Relaxed structures: FeCo2Ga

The amount of Hf in FeCo2Ga was varied, by putting it in place of one Ga atom in cells of 32 and 16 atoms. In each cell the atoms and the lattice relaxed.

FeCo2Ga (Fm-3m), spin-polarized, relaxed in rVV10 (our DFT code):
{"group": "Fm-3m", "cell": {"a": 5.745}, "sites": [["Co", "8c", 0.25, 0.25, 0.25], ["Fe", "4a", 0, 0, 0], ["Ga", "4b", 0, 0, 0.5]]}

FeCo2Ga (Fm-3m), spin-polarized, relaxed in HSE06 (our DFT code):
{"group": "Fm-3m", "cell": {"a": 5.784}, "sites": [["Co", "8c", 0.25, 0.25, 0.25], ["Fe", "4a", 0, 0, 0], ["Ga", "4b", 0, 0, 0.5]]}

Hf substituting for Ga in FeCo2Ga (Fm-3m), 12.5% Hf, spin-polarized, relaxed in PBEsol (GPAW):
{"group": "Fm-3m", "cell": {"a": 11.398}, "sites": [["Co", "32f", 0.1251, 0.1251, 0.1251], ["Co", "32f", 0.1275, 0.1275, 0.3725], ["Fe", "8c", 0.25, 0.25, 0.25], ["Fe", "24e", 0, 0, 0.2468], ["Ga", "4a", 0, 0, 0], ["Ga", "24d", 0, 0.25, 0.25], ["Hf", "4b", 0, 0, 0.5]]}

Hf substituting for Ga in FeCo2Ga (Fm-3m), 12.5% Hf, spin-polarized, relaxed in rVV10 (our DFT code):
{"group": "Fm-3m", "cell": {"a": 11.577}, "sites": [["Co", "32f", 0.125, 0.125, 0.125], ["Co", "32f", 0.1275, 0.1275, 0.3725], ["Fe", "8c", 0.25, 0.25, 0.25], ["Fe", "24e", 0, 0, 0.2467], ["Ga", "4a", 0, 0, 0], ["Ga", "24d", 0, 0.25, 0.25], ["Hf", "4b", 0, 0, 0.5]]}

Hf substituting for Ga in FeCo2Ga (Fm-3m), 12.5% Hf, spin-polarized, relaxed in r2SCAN (our DFT code):
{"group": "Fm-3m", "cell": {"a": 11.435}, "sites": [["Co", "32f", 0.125, 0.125, 0.125], ["Co", "32f", 0.1273, 0.1273, 0.3727], ["Fe", "8c", 0.25, 0.25, 0.25], ["Fe", "24e", 0, 0, 0.2463], ["Ga", "4a", 0, 0, 0], ["Ga", "24d", 0, 0.25, 0.25], ["Hf", "4b", 0, 0, 0.5]]}

Hf substituting for Ga in FeCo2Ga (Fm-3m), 25% Hf, spin-polarized, relaxed in PBEsol (GPAW):
{"group": "Pm-3m", "cell": {"a": 5.736}, "sites": [["Co", "8g", 0.2449, 0.2449, 0.2449], ["Fe", "1a", 0, 0, 0], ["Fe", "3c", 0, 0.5, 0.5], ["Ga", "3d", 0, 0, 0.5], ["Hf", "1b", 0.5, 0.5, 0.5]]}

Hf substituting for Ga in FeCo2Ga (Fm-3m), 25% Hf, spin-polarized, relaxed in rVV10 (our DFT code):
{"group": "Pm-3m", "cell": {"a": 5.829}, "sites": [["Co", "8g", 0.245, 0.245, 0.245], ["Fe", "1a", 0, 0, 0], ["Fe", "3c", 0, 0.5, 0.5], ["Ga", "3d", 0, 0, 0.5], ["Hf", "1b", 0.5, 0.5, 0.5]]}

Hf substituting for Ga in FeCo2Ga (Fm-3m), 25% Hf, spin-polarized, relaxed in r2SCAN (our DFT code):
{"group": "Pm-3m", "cell": {"a": 5.765}, "sites": [["Co", "8g", 0.2459, 0.2459, 0.2459], ["Fe", "1a", 0, 0, 0], ["Fe", "3c", 0, 0.5, 0.5], ["Ga", "3d", 0, 0, 0.5], ["Hf", "1b", 0.5, 0.5, 0.5]]}

Hf substituting for Ga in FeCo2Ga (Fm-3m), 25% Hf, spin-polarized, relaxed in HSE06 (our DFT code):
{"group": "Pm-3m", "cell": {"a": 5.826}, "sites": [["Co", "8g", 0.2466, 0.2466, 0.2466], ["Fe", "1a", 0, 0, 0], ["Fe", "3c", 0, 0.5, 0.5], ["Ga", "3d", 0, 0, 0.5], ["Hf", "1b", 0.5, 0.5, 0.5]]}
